Relaxed structures: ThZn4

Films of ThZn4 with (100) faces were cut to different thicknesses. Each has the bulk's composition, and bare surfaces. The in-plane lattice was held at the bulk's, and all atoms relaxed.

ThZn4 (I4/mmm), relaxed in r2SCAN:
{"group": "I4/mmm", "cell": {"a": 4.254, "c": 10.213}, "sites": [["Th", "2a", 0, 0, 0], ["Zn", "4d", 0, 0.5, 0.25], ["Zn", "4e", 0, 0, 0.3813]]}

ThZn4 (I4/mmm), relaxed in PBEsol:
{"group": "I4/mmm", "cell": {"a": 4.221, "c": 10.114}, "sites": [["Th", "2a", 0, 0, 0], ["Zn", "4d", 0, 0.5, 0.25], ["Zn", "4e", 0, 0, 0.3817]]}

ThZn4 (I4/mmm), relaxed in r2SCAN+SOC:
{"group": "I4/mmm", "cell": {"a": 4.247, "c": 10.231}, "sites": [["Th", "2a", 0, 0, 0], ["Zn", "4d", 0, 0.5, 0.25], ["Zn", "4e", 0, 0, 0.3815]]}

The (100) surface of ThZn4 (I4/mmm), 4.2 Å film, relaxed in r2SCAN:
10
Lattice="10.212 0 0 0 4.2541 0 0 0 15.1096" pbc="T T F"
Zn 1.321 2.127 6.297
Zn 8.891 2.127 6.297
Zn 2.744 0 6.398
Zn 7.468 0 6.398
Th 5.106 2.127 6.996
Th 0 0 8.114
Zn 2.362 2.127 8.711
Zn 7.85 2.127 8.711
Zn 3.785 0 8.813
Zn 6.427 0 8.813

The (100) surface of ThZn4 (I4/mmm), 4.2 Å film, relaxed in PBEsol:
10
Lattice="10.1138 0 0 0 4.2207 0 0 0 15.1096" pbc="T T F"
Zn 1.313 2.11 6.286
Zn 8.801 2.11 6.286
Zn 2.74 0 6.407
Zn 7.373 0 6.407
Th 5.057 2.11 7.024
Th 0 0 8.085
Zn 2.317 2.11 8.702
Zn 7.797 2.11 8.702
Zn 3.744 0 8.823
Zn 6.369 0 8.823

The (100) surface of ThZn4 (I4/mmm), 4.2 Å film, relaxed in r2SCAN+SOC:
10
Lattice="10.2306 0 0 0 4.247 0 0 0 15.1096" pbc="T T F"
Zn 1.322 2.123 6.295
Zn 8.908 2.123 6.295
Zn 2.755 0 6.407
Zn 7.476 0 6.407
Th 5.115 2.123 7
Th 0 0 8.11
Zn 2.361 2.123 8.703
Zn 7.87 2.123 8.703
Zn 3.793 0 8.815
Zn 6.438 0 8.815

The (100) surface of ThZn4 (I4/mmm), 6.3 Å film, relaxed in r2SCAN:
15
Lattice="10.212 0 0 0 4.2541 0 0 0 17.2191" pbc="T T F"
Zn 2.635 0 6.473
Zn 7.577 0 6.473
Zn 1.254 2.127 6.466
Zn 8.958 2.127 6.466
Th 5.106 2.127 6.617
Th 0 0 8.61
Zn 3.911 0 8.61
Zn 6.301 0 8.61
Zn 2.604 2.127 8.61
Zn 7.608 2.127 8.61
Th 5.106 2.127 10.602
Zn 2.635 0 10.746
Zn 7.577 0 10.746
Zn 1.254 2.127 10.753
Zn 8.958 2.127 10.753

The (100) surface of ThZn4 (I4/mmm), 6.3 Å film, relaxed in PBEsol:
15
Lattice="10.1138 0 0 0 4.2207 0 0 0 17.2191" pbc="T T F"
Zn 2.627 0 6.455
Zn 7.487 0 6.455
Zn 1.242 2.11 6.465
Zn 8.872 2.11 6.465
Th 5.057 2.11 6.633
Th 0 0 8.61
Zn 3.871 0 8.61
Zn 6.243 0 8.61
Zn 2.572 2.11 8.61
Zn 7.542 2.11 8.61
Th 5.057 2.11 10.586
Zn 2.627 0 10.765
Zn 7.487 0 10.765
Zn 1.242 2.11 10.754
Zn 8.872 2.11 10.754

The (100) surface of ThZn4 (I4/mmm), 6.3 Å film, relaxed in r2SCAN+SOC:
15
Lattice="10.2306 0 0 0 4.247 0 0 0 17.2191" pbc="T T F"
Zn 2.651 0 6.469
Zn 7.58 0 6.469
Zn 1.257 2.123 6.474
Zn 8.974 2.123 6.474
Th 5.115 2.123 6.612
Th 0 0 8.61
Zn 3.92 0 8.61
Zn 6.311 0 8.61
Zn 2.609 2.123 8.61
Zn 7.622 2.123 8.61
Th 5.115 2.123 10.607
Zn 1.257 2.123 10.745
Zn 8.974 2.123 10.745
Zn 2.651 0 10.751
Zn 7.58 0 10.751

The (100) surface of ThZn4 (I4/mmm), 8.4 Å film, relaxed in r2SCAN:
20
Lattice="10.212 0 0 0 4.2541 0 0 0 19.3287" pbc="T T F"
Zn 1.301 2.127 6.433
Zn 8.911 2.127 6.433
Zn 2.728 0 6.493
Zn 7.484 0 6.493
Th 5.106 2.127 6.604
Th 0 0 8.462
Zn 2.627 2.127 8.622
Zn 7.585 2.127 8.622
Zn 3.915 0 8.702
Zn 6.297 0 8.702
Zn 1.191 2.127 10.627
Zn 9.021 2.127 10.627
Zn 2.479 0 10.707
Zn 7.734 0 10.707
Th 5.106 2.127 10.867
Th 0 0 12.725
Zn 2.378 2.127 12.836
Zn 7.834 2.127 12.836
Zn 3.805 0 12.896
Zn 6.407 0 12.896

The (100) surface of ThZn4 (I4/mmm), 8.4 Å film, relaxed in PBEsol:
20
Lattice="10.1138 0 0 0 4.2207 0 0 0 19.3287" pbc="T T F"
Zn 1.282 2.11 6.443
Zn 8.832 2.11 6.443
Zn 2.701 0 6.507
Zn 7.413 0 6.507
Th 5.057 2.11 6.644
Th 0 0 8.475
Zn 2.598 2.11 8.625
Zn 7.516 2.11 8.625
Zn 3.878 0 8.71
Zn 6.236 0 8.71
Zn 1.179 2.11 10.619
Zn 8.935 2.11 10.619
Zn 2.459 0 10.704
Zn 7.655 0 10.704
Th 5.057 2.11 10.854
Th 0 0 12.684
Zn 2.356 2.11 12.822
Zn 7.757 2.11 12.822
Zn 3.775 0 12.886
Zn 6.338 0 12.886

The (100) surface of ThZn4 (I4/mmm), 8.4 Å film, relaxed in r2SCAN+SOC:
20
Lattice="10.2306 0 0 0 4.247 0 0 0 19.3287" pbc="T T F"
Zn 1.303 2.123 6.44
Zn 8.927 2.123 6.44
Zn 2.738 0 6.486
Zn 7.493 0 6.486
Th 5.115 2.123 6.61
Th 0 0 8.461
Zn 2.631 2.123 8.627
Zn 7.6 2.123 8.627
Zn 3.924 0 8.702
Zn 6.307 0 8.702
Zn 1.192 2.123 10.627
Zn 9.039 2.123 10.627
Zn 2.485 0 10.702
Zn 7.746 0 10.702
Th 5.115 2.123 10.867
Th 0 0 12.719
Zn 2.377 2.123 12.842
Zn 7.853 2.123 12.842
Zn 3.812 0 12.889
Zn 6.418 0 12.889
